Relaxed structures: AgZn2

The amount of Ga in AgZn2 was varied, by putting it in place of one Zn atom (6-fold site) in cells of 36 and 12 atoms. In each cell the atoms and the lattice relaxed.

Ga substituting for Zn (6-fold site) in AgZn2 (P63/mmc), 4.17% Ga, relaxed in r2SCAN (doubtful: differences from other cells or methods may come from unequal k-meshes, smearings or other settings):
{"group": "R-3", "cell": {"a": 8.762, "c": 24.545}, "sites": [["Ag", "18f", 0, 0.335, 0.9794], ["Ag", "18f", 0.0001, 0.3347, 0.1877], ["Ga", "3a", 0, 0, 0], ["Zn", "3b", 0, 0, 0.5], ["Zn", "6c", 0, 0, 0.1674], ["Zn", "6c", 0, 0, 0.3337], ["Zn", "18f", 0.0004, 0.8299, 0.2504], ["Zn", "18f", 0.0004, 0.8289, 0.9153], ["Zn", "18f", 0.0007, 0.171, 0.4169]]}

Ga substituting for Zn (6-fold site) in AgZn2 (P63/mmc), 4.17% Ga, relaxed in PBEsol (doubtful: differences from other cells or methods may come from unequal k-meshes, smearings or other settings):
{"group": "R-3", "cell": {"a": 8.705, "c": 24.309}, "sites": [["Ag", "18f", 0.0001, 0.3346, 0.0205], ["Ag", "18f", 0.0001, 0.6656, 0.1876], ["Ga", "3a", 0, 0, 0], ["Zn", "3b", 0, 0, 0.5], ["Zn", "6c", 0, 0, 0.1675], ["Zn", "6c", 0, 0, 0.3338], ["Zn", "18f", 0.0004, 0.1708, 0.2506], ["Zn", "18f", 0.0004, 0.1716, 0.9151], ["Zn", "18f", 0.0005, 0.8295, 0.4168]]}

Ga substituting for Zn (6-fold site) in AgZn2 (P63/mmc), 12.5% Ga, relaxed in r2SCAN (doubtful: the k-mesh, or the interpolation on it, may be too coarse):
{"group": "P-3m1", "cell": {"a": 5.061, "c": 8.255}, "sites": [["Ag", "2d", "1/3", "2/3", 0.0603], ["Ag", "2d", "1/3", "2/3", 0.4344], ["Ga", "1a", 0, 0, 0], ["Zn", "1b", 0, 0, 0.5], ["Zn", "6i", 0.1707, 0.3414, 0.7463]]}

Ga substituting for Zn (6-fold site) in AgZn2 (P63/mmc), 12.5% Ga, relaxed in PBEsol (doubtful: the k-mesh, or the interpolation on it, may be too coarse):
{"group": "P-3m1", "cell": {"a": 5.024, "c": 8.187}, "sites": [["Ag", "2d", "1/3", "2/3", 0.0592], ["Ag", "2d", "1/3", "2/3", 0.4353], ["Ga", "1a", 0, 0, 0], ["Zn", "1b", 0, 0, 0.5], ["Zn", "6i", 0.1708, 0.3416, 0.7462]]}
